Relaxed structures: AlPb2NbO6

The amount of N in AlPb2NbO6 was varied, by putting it in place of one O atom (site 4 of 5) in cells of 20 and 10 atoms. In each cell the atoms and the lattice relaxed.

N substituting for O (site 4 of 5) in AlPb2NbO6 (Pmm2), 8.33% N, spin-polarized, relaxed in PBE (VASP):
{"group": "Amm2", "cell": {"a": 7.856, "b": 7.966, "c": 8.122}, "sites": [["Al", "4e", 0.5, 0.2473, 0.2744], ["N", "2b", 0.5, 0, 0.7741], ["Nb", "4d", 0, 0.2497, 0.2804], ["O", "2a", 0, 0, 0.2608], ["O", "2a", 0, 0, 0.7517], ["O", "2b", 0.5, 0, 0.2536], ["O", "4d", 0, 0.245, 0.0114], ["O", "4e", 0.5, 0.2409, 0.514], ["O", "8f", 0.253, 0.2492, 0.2613], ["Pb", "4c", 0.2848, 0, 0.5366], ["Pb", "4c", 0.2851, 0, 0.0307]]}

N substituting for O (site 4 of 5) in AlPb2NbO6 (Pmm2), 16.7% N, spin-polarized, relaxed in PBE (VASP):
10
Lattice="0 0 -4.0235 0 -4.0152 0 -7.8731 0 0" pbc="T T T"
Al -3.937 -2.181 -2.012
Nb 0 -2.23 -2.012
O -5.888 -2.116 -2.012
O -1.985 -2.116 -2.012
O -3.937 -0.136 -2.012
O 0 -0.11 -2.012
N -3.937 -2.147 0
O 0 -2.083 0
Pb -5.619 -0.227 0
Pb -2.254 -0.227 0
